Relaxed structures: GeSi3

In GeSi3, every Ge atom was replaced by C or Sn. Each began in the structure of GeSi3, and the atoms and the lattice relaxed within its symmetry.

GeSi3 (Pmma), relaxed in r2SCAN (VASP):
{"group": "Pmma", "cell": {"a": 3.883, "b": 7.769, "c": 5.493}, "sites": [["Ge", "2e", 0.25, 0, 0.6329], ["Si", "2f", 0.25, 0.5, 0.623], ["Si", "4k", 0.25, 0.2558, 0.8776]]}

GeSi3 (Pmma), relaxed in PBEsol (GPAW):
{"group": "Pmma", "cell": {"a": 3.886, "b": 7.777, "c": 5.497}, "sites": [["Ge", "2e", 0.25, 0, 0.6332], ["Si", "2f", 0.25, 0.5, 0.6227], ["Si", "4k", 0.25, 0.2564, 0.8778]]}

GeSi3 (Pmma), relaxed in WC (SIESTA):
{"group": "Pmma", "cell": {"a": 3.905, "b": 7.812, "c": 5.522}, "sites": [["Ge", "2e", 0.25, 0, 0.6339], ["Si", "2f", 0.25, 0.5, 0.6226], ["Si", "4k", 0.25, 0.2565, 0.8779]]}

CSi3 (Pmma), unstable to distortion according to a learned potential, relaxed in r2SCAN (VASP):
{"group": "Pmma", "cell": {"a": 3.542, "b": 7.126, "c": 4.887}, "sites": [["C", "2e", 0.25, 0, 0.5961], ["Si", "2f", 0.25, 0.5, 0.648], ["Si", "4k", 0.25, 0.2033, 0.8485]]}

CSi3 (Pmma), unstable to distortion according to a learned potential, relaxed in PBEsol (GPAW):
{"group": "Pmma", "cell": {"a": 3.465, "b": 7.143, "c": 4.886}, "sites": [["C", "2e", 0.25, 0, 0.5864], ["Si", "2f", 0.25, 0.5, 0.6548], ["Si", "4k", 0.25, 0.1999, 0.8437]]}

CSi3 (Pmma), unstable to distortion according to a learned potential, relaxed in WC (SIESTA):
{"group": "Pmma", "cell": {"a": 3.491, "b": 7.164, "c": 4.906}, "sites": [["C", "2e", 0.25, 0, 0.5873], ["Si", "2f", 0.25, 0.5, 0.6535], ["Si", "4k", 0.25, 0.2007, 0.8452]]}

SnSi3 (Pmma), relaxed in r2SCAN (VASP):
{"group": "Pmma", "cell": {"a": 3.99, "b": 8.127, "c": 5.707}, "sites": [["Si", "2f", 0.25, 0.5, 0.6164], ["Si", "4k", 0.25, 0.2782, 0.8846], ["Sn", "2e", 0.25, 0, 0.6647]]}

SnSi3 (Pmma), relaxed in WC (SIESTA):
{"group": "Pmma", "cell": {"a": 3.98, "b": 8.167, "c": 5.74}, "sites": [["Si", "2f", 0.25, 0.5, 0.6157], ["Si", "4k", 0.25, 0.2794, 0.8845], ["Sn", "2e", 0.25, 0, 0.6682]]}

SnSi3 (Pmma), held on the lattice of GeSi3, relaxed in r2SCAN (VASP):
{"group": "Pmma", "cell": {"a": 3.884, "b": 7.77, "c": 5.49}, "sites": [["Si", "2f", 0.25, 0.5, 0.6119], ["Si", "4k", 0.25, 0.2802, 0.8866], ["Sn", "2e", 0.25, 0, 0.6675]]}

SnSi3 (Pmma), held on the lattice of GeSi3, relaxed in PBEsol (GPAW):
{"group": "Pmma", "cell": {"a": 3.888, "b": 7.778, "c": 5.493}, "sites": [["Si", "2f", 0.25, 0.5, 0.6109], ["Si", "4k", 0.25, 0.2808, 0.8868], ["Sn", "2e", 0.25, 0, 0.6688]]}

SnSi3 (Pmma), held on the lattice of GeSi3, relaxed in WC (SIESTA):
{"group": "Pmma", "cell": {"a": 3.907, "b": 7.813, "c": 5.518}, "sites": [["Si", "2f", 0.25, 0.5, 0.6106], ["Si", "4k", 0.25, 0.2814, 0.8871], ["Sn", "2e", 0.25, 0, 0.6695]]}
